Relaxed structures: Y2HfRh2

One point defect at a time was put into Y2HfRh2: Rh vacancy; Hf vacancy. The perfect cell has 30 atoms. Its lattice was held, and the atoms relaxed.

A neutral Rh vacancy in Y2HfRh2 (P4/mbm), 30-atom cell, relaxed in r2SCAN (VASP):
{"group": "Amm2", "cell": {"a": 13.097, "b": 9.94, "c": 9.94}, "sites": [["Hf", "4d", 0, 0.2291, 0.2456], ["Hf", "8f", 0.333, 0.2484, 0.7503], ["Rh", "2a", 0, 0, 0.1259], ["Rh", "4c", 0.3289, 0, 0.8579], ["Rh", "4c", 0.3341, 0, 0.1389], ["Rh", "4d", 0, 0.1446, 0.5139], ["Rh", "8f", 0.3329, 0.1396, 0.5011], ["Y", "2b", 0.5, 0, 0.3278], ["Y", "2b", 0.5, 0, 0.6703], ["Y", "4c", 0.1635, 0, 0.6691], ["Y", "4c", 0.1709, 0, 0.3295], ["Y", "4e", 0.5, 0.1711, 0.9992], ["Y", "8f", 0.1682, 0.1726, 0.0006]]}

A neutral Rh vacancy in Y2HfRh2 (P4/mbm), 30-atom cell, relaxed in PBEsol (VASP):
{"group": "Amm2", "cell": {"a": 12.967, "b": 9.832, "c": 9.832}, "sites": [["Hf", "4d", 0, 0.2311, 0.2468], ["Hf", "8f", 0.3328, 0.2491, 0.7502], ["Rh", "2a", 0, 0, 0.1239], ["Rh", "4c", 0.329, 0, 0.8579], ["Rh", "4c", 0.3335, 0, 0.1387], ["Rh", "4d", 0, 0.1439, 0.5123], ["Rh", "8f", 0.3324, 0.1394, 0.5011], ["Y", "2b", 0.5, 0, 0.3289], ["Y", "2b", 0.5, 0, 0.6697], ["Y", "4c", 0.1637, 0, 0.6698], ["Y", "4c", 0.1695, 0, 0.3301], ["Y", "4e", 0.5, 0.1706, 0.9991], ["Y", "8f", 0.1681, 0.1722, 0.0008]]}

A neutral Hf vacancy in Y2HfRh2 (P4/mbm), 30-atom cell, relaxed in r2SCAN (VASP):
{"group": "P4/m", "cell": {"a": 7.029, "c": 13.097}, "sites": [["Hf", "1c", 0.5, 0.5, 0], ["Hf", "2g", 0, 0, 0.3364], ["Hf", "2h", 0.5, 0.5, 0.3249], ["Rh", "4j", 0.152, 0.3879, 0], ["Rh", "8l", 0.1396, 0.3602, 0.3285], ["Y", "4k", 0.1744, 0.6684, 0.5], ["Y", "8l", 0.1672, 0.681, 0.1582]]}

A neutral Hf vacancy in Y2HfRh2 (P4/mbm), 30-atom cell, relaxed in PBEsol (VASP):
{"group": "P4/m", "cell": {"a": 6.952, "c": 12.967}, "sites": [["Hf", "1c", 0.5, 0.5, 0], ["Hf", "2g", 0, 0, 0.3366], ["Hf", "2h", 0.5, 0.5, 0.325], ["Rh", "4j", 0.1506, 0.3847, 0], ["Rh", "8l", 0.1395, 0.3603, 0.3287], ["Y", "4k", 0.1736, 0.6679, 0.5], ["Y", "8l", 0.1668, 0.6803, 0.1587]]}
